Relaxed structures: ScZrPSe

Films of ScZrPSe with (11-20) faces were cut to different thicknesses. Each has the bulk's composition, and bare surfaces. Indices refer to the conventional cell of the ordered crystal (R3m). The in-plane lattice was held at the bulk's, and all atoms relaxed.

ScZrPSe (R3m), relaxed in PBEsol:
{"group": "R3m", "cell": {"a": 3.668, "c": 19.565}, "sites": [["P", "3a", 0, 0, 0.5946], ["Sc", "3a", 0, 0, 0.0005], ["Se", "3a", 0, 0, 0.7623], ["Zr", "3a", 0, 0, 0.1883]]}

ScZrPSe (R3m), relaxed in r2SCAN+rVV10:
{"group": "R3m", "cell": {"a": 3.709, "c": 19.667}, "sites": [["P", "3a", 0, 0, 0.4058], ["Sc", "3a", 0, 0, 0], ["Se", "3a", 0, 0, 0.2374], ["Zr", "3a", 0, 0, 0.8111]]}

The (11-20) surface of ScZrPSe (R3m), 3.7 Å film, relaxed in r2SCAN:
8
Lattice="6.9111 -0.0172 0 -1.9908 6.1343 0 0 0 14.8337" pbc="T T F"
Se 3.43 4.257 6.143
P -0.2 5.573 6.392
Zr 2.603 1.787 6.942
Sc 5.612 3.397 7.379
Sc 6.607 0.33 7.455
Zr 1.608 4.854 7.892
P 0.795 2.506 8.442
Se 4.425 1.19 8.691

The (11-20) surface of ScZrPSe (R3m), 3.7 Å film, relaxed in PBEsol:
8
Lattice="6.8569 -0.0013 0 -1.9612 6.0433 0 0 0 14.8337" pbc="T T F"
Se 3.414 4.223 6.146
P -0.185 5.48 6.383
Zr 2.588 1.775 6.934
Sc 5.572 3.35 7.378
Sc 6.553 0.329 7.455
Zr 1.607 4.797 7.899
P 0.795 2.459 8.451
Se 4.395 1.202 8.688

The (11-20) surface of ScZrPSe (R3m), 3.7 Å film, relaxed in r2SCAN+rVV10:
8
Lattice="6.8966 -0.0132 0 -1.983 6.1105 0 0 0 14.8337" pbc="T T F"
Se 3.423 4.252 6.147
P -0.193 5.546 6.383
Zr 2.596 1.785 6.933
Sc 5.603 3.382 7.376
Sc 6.595 0.327 7.458
Zr 1.604 4.84 7.901
P 0.798 2.491 8.451
Se 4.415 1.197 8.687

The (11-20) surface of ScZrPSe (R3m), 5.5 Å film, relaxed in r2SCAN:
12
Lattice="6.9111 -0.0172 0 -1.9908 6.1343 0 0 0 16.6673" pbc="T T F"
P -0.204 5.627 6.318
Se 3.37 4.359 6.363
Sc 5.78 3.34 6.731
Zr 2.469 1.848 6.822
Se 4.556 1.323 8.334
P 0.6 2.462 8.334
Zr 1.388 4.935 8.334
Sc 4.96 5.978 8.334
Zr 2.469 1.848 9.845
Sc 5.78 3.34 9.936
Se 3.37 4.359 10.304
P -0.204 5.627 10.349

The (11-20) surface of ScZrPSe (R3m), 5.5 Å film, relaxed in PBEsol:
12
Lattice="6.8569 -0.0013 0 -1.9612 6.0433 0 0 0 16.6673" pbc="T T F"
P -0.198 5.536 6.324
Se 3.371 4.34 6.41
Sc 5.753 3.265 6.714
Zr 2.448 1.841 6.821
Se 4.513 1.335 8.334
P 0.59 2.418 8.334
Zr 1.387 4.866 8.334
Sc 4.926 5.903 8.334
Zr 2.448 1.841 9.847
Sc 5.753 3.265 9.953
Se 3.371 4.34 10.257
P -0.198 5.536 10.344

The (11-20) surface of ScZrPSe (R3m), 5.5 Å film, relaxed in r2SCAN+rVV10:
12
Lattice="6.8966 -0.0132 0 -1.983 6.1105 0 0 0 16.6673" pbc="T T F"
P -0.201 5.602 6.315
Se 3.369 4.357 6.374
Sc 5.773 3.317 6.725
Zr 2.463 1.847 6.818
Se 4.544 1.326 8.334
P 0.599 2.45 8.334
Zr 1.387 4.918 8.334
Sc 4.949 5.956 8.334
Zr 2.463 1.847 9.85
Sc 5.773 3.317 9.942
Se 3.369 4.357 10.293
P -0.201 5.602 10.352

The (11-20) surface of ScZrPSe (R3m), 7.3 Å film, relaxed in r2SCAN:
16
Lattice="6.9111 -0.0172 0 -1.9908 6.1343 0 0 0 18.501" pbc="T T F"
P -0.211 5.641 6.281
Se 3.38 4.356 6.355
Sc 5.779 3.33 6.77
Zr 2.481 1.85 6.867
Sc 4.931 6.064 8.231
Zr 1.378 4.941 8.293
Se 4.509 1.374 8.416
P 0.641 2.473 8.352
Se 3.514 4.441 10.085
P -0.354 5.54 10.149
Zr 2.373 1.873 10.208
Sc 5.926 2.997 10.27
Zr 1.486 4.918 11.634
Sc 6.774 0.263 11.731
Se 4.376 1.289 12.146
P 0.784 2.574 12.22

The (11-20) surface of ScZrPSe (R3m), 7.3 Å film, relaxed in PBEsol:
16
Lattice="6.8569 -0.0013 0 -1.9612 6.0433 0 0 0 18.501" pbc="T T F"
P -0.201 5.555 6.298
Se 3.375 4.331 6.397
Sc 5.748 3.267 6.781
Zr 2.468 1.845 6.89
Sc 4.89 5.977 8.226
Zr 1.39 4.877 8.295
Se 4.476 1.377 8.441
P 0.632 2.43 8.38
Se 3.496 4.398 10.06
P -0.349 5.451 10.121
Zr 2.371 1.855 10.206
Sc 5.871 2.956 10.275
Zr 1.487 4.866 11.611
Sc 6.728 0.246 11.72
Se 4.356 1.309 12.104
P 0.779 2.533 12.203

The (11-20) surface of ScZrPSe (R3m), 7.3 Å film, relaxed in r2SCAN+rVV10:
16
Lattice="6.8966 -0.0132 0 -1.983 6.1105 0 0 0 18.501" pbc="T T F"
P -0.206 5.617 6.278
Se 3.381 4.355 6.367
Sc 5.772 3.307 6.765
Zr 2.476 1.851 6.863
Sc 4.919 6.039 8.228
Zr 1.379 4.925 8.293
Se 4.497 1.376 8.42
P 0.641 2.461 8.356
Se 3.506 4.432 10.081
P -0.351 5.517 10.145
Zr 2.371 1.87 10.208
Sc 5.91 2.984 10.273
Zr 1.484 4.906 11.638
Sc 6.763 0.252 11.736
Se 4.372 1.299 12.134
P 0.785 2.562 12.223

The (11-20) surface of ScZrPSe (R3m), 9.2 Å film, relaxed in r2SCAN:
20
Lattice="6.9111 -0.0172 0 -1.9908 6.1343 0 0 0 20.3346" pbc="T T F"
Se 3.379 4.386 6.345
P -0.234 5.645 6.289
Sc 5.778 3.332 6.732
Zr 2.488 1.862 6.818
Zr 1.385 4.931 8.229
P 0.646 2.452 8.311
Sc 4.929 6.046 8.274
Se 4.495 1.387 8.363
Zr 2.379 1.89 10.167
Sc 5.908 3.063 10.167
Se 3.457 4.489 10.167
P -0.256 5.548 10.167
Se 4.495 1.387 11.972
P 0.646 2.452 12.023
Zr 1.385 4.931 12.105
Sc 4.929 6.046 12.06
Zr 2.488 1.862 13.517
Sc 5.778 3.332 13.603
Se 3.379 4.386 13.99
P -0.234 5.645 14.045

The (11-20) surface of ScZrPSe (R3m), 9.2 Å film, relaxed in PBEsol:
20
Lattice="6.8569 -0.0013 0 -1.9612 6.0433 0 0 0 20.3346" pbc="T T F"
P -0.211 5.554 6.327
Se 3.378 4.364 6.414
Sc 5.745 3.27 6.751
Zr 2.478 1.856 6.853
P 0.638 2.416 8.34
Zr 1.391 4.873 8.284
Sc 4.891 5.965 8.289
Se 4.467 1.384 8.398
Zr 2.373 1.868 10.167
Sc 5.851 3.015 10.167
Se 3.441 4.437 10.167
P -0.276 5.46 10.167
Se 4.467 1.384 11.937
P 0.638 2.416 11.995
Sc 4.891 5.965 12.046
Zr 1.391 4.873 12.05
Zr 2.478 1.856 13.482
Sc 5.745 3.27 13.584
Se 3.378 4.364 13.921
P -0.211 5.554 14.008

The (11-20) surface of ScZrPSe (R3m), 9.2 Å film, relaxed in r2SCAN+rVV10:
20
Lattice="6.8966 -0.0132 0 -1.983 6.1105 0 0 0 20.3346" pbc="T T F"
P -0.226 5.62 6.291
Se 3.381 4.387 6.364
Sc 5.77 3.309 6.728
Zr 2.486 1.862 6.816
Zr 1.385 4.916 8.241
P 0.647 2.442 8.315
Sc 4.916 6.024 8.273
Se 4.485 1.388 8.371
Zr 2.376 1.885 10.167
Sc 5.892 3.049 10.167
Se 3.451 4.477 10.167
P -0.262 5.526 10.167
Se 4.485 1.388 11.964
P 0.647 2.442 12.019
Zr 1.385 4.916 12.093
Sc 4.916 6.024 12.062
Zr 2.486 1.862 13.518
Sc 5.77 3.309 13.607
Se 3.381 4.387 13.97
P -0.226 5.62 14.044
